Ni3In2Bi (P63/mmc)

Ni3In2Bi was derived from Ni3In2Bi (P-6m2; itself made from NiIn by substitution) by rearranging the In and Bi atoms into a pattern of space group P63/mmc.

How was it computed?
We optimised the atoms and lattice with plane-wave r2SCAN in VASP, keeping the symmetry. For comparison we relaxed it with the machine-learned potential MACE-MPA-0.

Computing times, on virtual CPUs of a shared Intel Xeon server
Method | k-points | One run
r2SCAN (VASP) | 7×7×4 | not given
r2SCAN (GPAW) | 7×7×4 | 11 min on 8 CPUs
OFR2 (VASP) | 7×7×4 | not given
MACE-MPA-0 | n/a | under 1 s on 1 CPU
One run is the wall time to compute the 12-atom cell from scratch, at fixed geometry with those k-points, plus any analysis of its bands, orbitals and charges, which differs between methods.

The properties listed below are for a state with no moment on Ni. The density of states is a broadened average over interpolated bands, and can be 20% or more from the value at the Fermi level itself.

Where are the atoms?
data_Ni3In2Bi
_symmetry_space_group_name_H-M 'P63/mmc'
_symmetry_Int_Tables_number 194
_cell_length_a 5.319
_cell_length_b 5.319
_cell_length_c 8.745
_cell_angle_alpha 90
_cell_angle_beta 90
_cell_angle_gamma 120
loop_
_atom_site_label
_atom_site_fract_x
_atom_site_fract_y
_atom_site_fract_z
Ni1 0 0.5 0
In1 0.6667 0.3333 0.25
Bi1 0.3333 0.6667 0.25
In2 0 0 0

What does the calculation predict?
Property | Method and value
Formation energy (eV/atom) | r2SCAN gives −0.102, MACE-MPA-0 gives −0.075
Volume per atom (Å³) | r2SCAN gives 17.85, MACE-MPA-0 gives 18.31
Bulk modulus (GPa) | MACE-MPA-0 gives 90
Density of states within 0.4 eV of E_F (states/eV per atom) | r2SCAN gives 0.51

It has no band gap in r2SCAN, and the states at the Fermi level are mainly Ni d.

What is known of its stability?
At 0 K, MACE-MPA-0 finds no imaginary vibration in a supercell of 48 atoms. In r2SCAN another ordering, of space group P-6m2, lies 8 meV/atom lower.